Relaxed structures: Rb3InI4

In Rb3InI4, every In atom was replaced by Na, K, Ag or Au. Each began in the structure of Rb3InI4, and the atoms and the lattice relaxed within its symmetry.

Rb3NaI4 (Cmmm), relaxed in PBEsol:
{"group": "Cmmm", "cell": {"a": 10.051, "b": 14.169, "c": 5.006}, "sites": [["I", "4h", 0.2276, 0.5, 0.5], ["I", "4i", 0, 0.2638, 0], ["Na", "2b", 0, 0.5, 0], ["Rb", "2a", 0, 0, 0], ["Rb", "4f", 0.25, 0.25, 0.5]]}

Rb3AgI4 (Cmmm), unstable to distortion according to a learned potential, relaxed in PBEsol:
{"group": "Cmmm", "cell": {"a": 9.708, "b": 13.903, "c": 5.124}, "sites": [["Ag", "2b", 0, 0.5, 0], ["I", "4h", 0.238, 0.5, 0.5], ["I", "4i", 0, 0.3002, 0], ["Rb", "2a", 0, 0, 0], ["Rb", "4f", 0.25, 0.25, 0.5]]}

Rb3AuI4 (Cmmm), unstable to distortion according to a learned potential, relaxed in PBEsol:
{"group": "Cmmm", "cell": {"a": 10.453, "b": 13.616, "c": 5.308}, "sites": [["Au", "2b", 0, 0.5, 0], ["I", "4h", 0.2212, 0, 0.5], ["I", "4i", 0, 0.3105, 0], ["Rb", "2a", 0, 0, 0], ["Rb", "4f", 0.25, 0.25, 0.5]]}

Rb3AgI4 (Cmmm), held on the lattice of Rb3InI4, relaxed in r2SCAN:
{"group": "Cmmm", "cell": {"a": 10.327, "b": 14.601, "c": 5.166}, "sites": [["Ag", "2b", 0, 0.5, 0], ["I", "4h", 0.2485, 0, 0.5], ["I", "4i", 0, 0.307, 0], ["Rb", "2a", 0, 0, 0], ["Rb", "4f", 0.25, 0.25, 0.5]]}

Rb3AgI4 (Cmmm), held on the lattice of Rb3InI4, relaxed in PBEsol:
{"group": "Cmmm", "cell": {"a": 10.154, "b": 14.352, "c": 5.076}, "sites": [["Ag", "2b", 0, 0.5, 0], ["I", "4h", 0.249, 0.5, 0.5], ["I", "4i", 0, 0.3089, 0], ["Rb", "2a", 0, 0, 0], ["Rb", "4f", 0.25, 0.25, 0.5]]}
